Crystal record: HfZrSSe2Te (P1)

This crystal was built from Zr2SSe2Te (Pm; itself made from PtSSe by substitution) by replacing 50% of the Zr by Hf in an ordered pattern.

The geometry is from r2SCAN+D3(BJ) (our DFT code, 500 eV cutoff). Values from the hybrid HSE06+D3(BJ) (our DFT code) and rVV10 (our DFT code) follow a separate relaxation.

Computing times, on virtual CPUs of a shared AMD EPYC server
Method | k-points | One run
r2SCAN+D3(BJ) (our DFT code) | 5×5×5 | 4.4 min on 2 CPUs
rVV10 (our DFT code) | 5×5×5 | 3.1 min on 2 CPUs
r2SCAN+rVV10 (VASP) | 5×5×5 | not given
HSE06+D3(BJ) (our DFT code) | 5×5×5 | 2.8 min on 8 CPUs
One run is the wall time to compute the 12-atom cell from scratch, at fixed geometry with those k-points, plus any analysis of its bands, orbitals and charges, which differs between methods.

Spin-orbit coupling is left out of the properties listed below, though the crystal holds Te. The formation energy's elemental references include the S8 molecule. HSE06+D3(BJ) (our DFT code): In tests on layered crystals, this functional made a layer's own lattice about 1% too small, and put the layers about 3% too close.

The crystal is triclinic (P1). Its primitive cell in POSCAR format:
HfZrSSe2Te
1.0
0.091 3.7888 6.4171
-0.0903 3.7896 -6.4176
-6.5532 -3.7898 0.0041
S Se Zr Hf Te
2 4 2 2 2
Direct
0.7766 0.5642 0.3346
0.2719 0.0602 0.338
0.8773 0.1176 0.9976
0.3796 0.6182 0.9949
0.8754 0.125 0.4959
0.3721 0.6219 0.499
0.8262 0.8348 0.6615
0.3381 0.3361 0.1729
0.3257 0.3333 0.6586
0.8374 0.8364 0.1747
0.8087 0.5257 0.8367
0.311 0.0265 0.8357

Property | r2SCAN+D3(BJ) | HSE06+D3(BJ) | rVV10
Band gap (eV) | 0.06 | 0.12 | 0.00
Formation energy (eV/atom) | −1.498 | −1.474 | −1.261
Volume per atom (Å³) | 26.56 | 24.62 | 27.01
Bulk modulus (GPa) | n/a | n/a | 31
Shear modulus (GPa) | n/a | n/a | 20

The r2SCAN+D3(BJ) gap is so narrow that the bands may be crossed or inverted.

At 0 K, r2SCAN+D3(BJ) finds no imaginary vibration at the zone centre.